Relaxed structures: SrYZn2Ga2

In SrYZn2Ga2, every Y atom was replaced by Sc, La or Lu. Each began in the structure of SrYZn2Ga2, and the atoms and the lattice relaxed within its symmetry.

SrYZn2Ga2 (P-3m1), relaxed in LDA (GPAW):
{"group": "P-3m1", "cell": {"a": 4.381, "c": 7.537}, "sites": [["Ga", "2d", "1/3", "2/3", 0.705], ["Sr", "1a", 0, 0, 0], ["Y", "1b", 0, 0, 0.5], ["Zn", "2d", "1/3", "2/3", 0.2989]]}

SrScZn2Ga2 (P-3m1), relaxed in r2SCAN (our DFT code):
{"group": "P-3m1", "cell": {"a": 4.367, "c": 7.582}, "sites": [["Ga", "2d", "1/3", "2/3", 0.6967], ["Sc", "1b", 0, 0, 0.5], ["Sr", "1a", 0, 0, 0], ["Zn", "2d", "1/3", "2/3", 0.3134]]}

SrScZn2Ga2 (P-3m1), relaxed in LDA (GPAW):
{"group": "P-3m1", "cell": {"a": 4.291, "c": 7.368}, "sites": [["Ga", "2d", "1/3", "2/3", 0.6962], ["Sc", "1b", 0, 0, 0.5], ["Sr", "1a", 0, 0, 0], ["Zn", "2d", "1/3", "2/3", 0.3119]]}

SrLaZn2Ga2 (P-3m1), relaxed in PBEsol (our DFT code):
{"group": "P-3m1", "cell": {"a": 4.553, "c": 7.774}, "sites": [["Ga", "2d", "1/3", "2/3", 0.7141], ["La", "1b", 0, 0, 0.5], ["Sr", "1a", 0, 0, 0], ["Zn", "2d", "1/3", "2/3", 0.2831]]}

SrLaZn2Ga2 (P-3m1), relaxed in LDA (GPAW):
{"group": "P-3m1", "cell": {"a": 4.503, "c": 7.67}, "sites": [["Ga", "2d", "1/3", "2/3", 0.7147], ["La", "1b", 0, 0, 0.5], ["Sr", "1a", 0, 0, 0], ["Zn", "2d", "1/3", "2/3", 0.2825]]}

SrLuZn2Ga2 (P-3m1), relaxed in PBEsol (our DFT code):
{"group": "P-3m1", "cell": {"a": 4.395, "c": 7.554}, "sites": [["Ga", "2d", "1/3", "2/3", 0.7019], ["Lu", "1b", 0, 0, 0.5], ["Sr", "1a", 0, 0, 0], ["Zn", "2d", "1/3", "2/3", 0.3041]]}

SrLuZn2Ga2 (P-3m1), relaxed in LDA (GPAW):
{"group": "P-3m1", "cell": {"a": 4.344, "c": 7.45}, "sites": [["Ga", "2d", "1/3", "2/3", 0.7016], ["Lu", "1b", 0, 0, 0.5], ["Sr", "1a", 0, 0, 0], ["Zn", "2d", "1/3", "2/3", 0.3048]]}

SrScZn2Ga2 (P-3m1), held on the lattice of SrYZn2Ga2, relaxed in r2SCAN (our DFT code):
{"group": "P-3m1", "cell": {"a": 4.457, "c": 7.791}, "sites": [["Ga", "2d", "1/3", "2/3", 0.6935], ["Sc", "1b", 0, 0, 0.5], ["Sr", "1a", 0, 0, 0], ["Zn", "2d", "1/3", "2/3", 0.3175]]}

SrScZn2Ga2 (P-3m1), held on the lattice of SrYZn2Ga2, relaxed in LDA (GPAW):
{"group": "P-3m1", "cell": {"a": 4.382, "c": 7.536}, "sites": [["Ga", "2d", "1/3", "2/3", 0.6929], ["Sc", "1b", 0, 0, 0.5], ["Sr", "1a", 0, 0, 0], ["Zn", "2d", "1/3", "2/3", 0.3159]]}
